Rb4O8I3Cl (Imm2)

Rb4O8I3Cl was built from RbO2Cl (Cmcm) by replacing 75% of the Cl by I in an ordered pattern.

How was it computed?
Structure relaxed by HSE06 in the program VASP. Relaxed separately: r2SCAN (VASP) and the machine-learned potential MACE-MPA-0.

Computing times, on virtual CPUs of a shared AMD EPYC server
Method | k-points | One run
HSE06 (VASP) | 2×2×2 | 6.7 min on 8 CPUs
r2SCAN (VASP) | 5×5×5 | 3.3 min on 8 CPUs
MACE-MPA-0 | n/a | under 1 s on 1 CPU
One run is the wall time to compute the 16-atom cell from scratch, at fixed geometry with those k-points, plus any analysis of its bands, orbitals and charges, which differs between methods. Semilocal runs correct the energies, forces and stresses of HSE06 (VASP) for a coarse k-mesh, and a single run's time leaves them out.

Spin-orbit coupling is left out of the properties listed below, though the crystal holds I. The formation energy's elemental references include the I2 molecule. The HSE06 k-mesh is coarse, which can put its gap about 0.1 eV off.

Where are the atoms?
Orthorhombic, Imm2 (No. 44), with a = 6.556 Å, b = 16.323 Å, c = 6.619 Å
O 8e (0.217, 0.2489, 0.319), 4c (0.216, 0, 0.672), 4c (0.307, 0, 0.172)
I 4d (0, 0.2513, 0.501), 2a (0, 0, 0.491)
Cl 2b (1/2, 0, 0.036)
Rb 4d (0, 0.3756, 0.014), 4d (0, 0.1229, 0.988)

Rb has 8 O at 2.95 to 3.33 Å.

What does the calculation predict?
Property | HSE06 | r2SCAN | MACE-MPA-0
Band gap (eV) | 2.05 | 0.92 | n/a
Formation energy (eV/atom) | −0.784 | −0.929 | −0.962
Volume per atom (Å³) | 22.14 | 21.40 | 23.07
Bulk modulus (GPa) | n/a | n/a | 19
Harmonic-mean electron mass (m_e) | n/a | 0.538 | n/a
Harmonic-mean hole mass (m_e) | n/a | 1.10 | n/a

In HSE06 the gap is nearly direct in this ordered cell; the valence edge is mainly O p and I p; the conduction edge is mainly I p and O p. In GPAW, PBEsol gives a formation energy of −0.821 eV/atom (while in VASP it gives −0.917 eV/atom). PBEsol in the program VASP disagrees on the band gap, giving 0.33 eV.

What is known of its stability?
At 0 K, MACE-MPA-0 finds no imaginary vibration in a supercell of 64 atoms. Its HSE06 energy of mixing from RbO2Cl and RbO2I in the Cmcm structure is +8 meV/atom.